Relaxed structures: Ti3CN2

In Ti3CN2, every Ti atom was replaced by Cr or Hf. Each began in the structure of Ti3CN2, and the atoms and the lattice relaxed within its symmetry.

Hf3CN2 (Immm), held on the lattice of Ti3CN2, relaxed in PBEsol (VASP):
{"group": "Immm", "cell": {"a": 2.993, "b": 4.229, "c": 9.0}, "sites": [["C", "2b", 0, 0.5, 0.5], ["Hf", "2c", 0, 0, 0.5], ["Hf", "4i", 0, 0, 0.1663], ["N", "4j", 0, 0.5, 0.166]]}
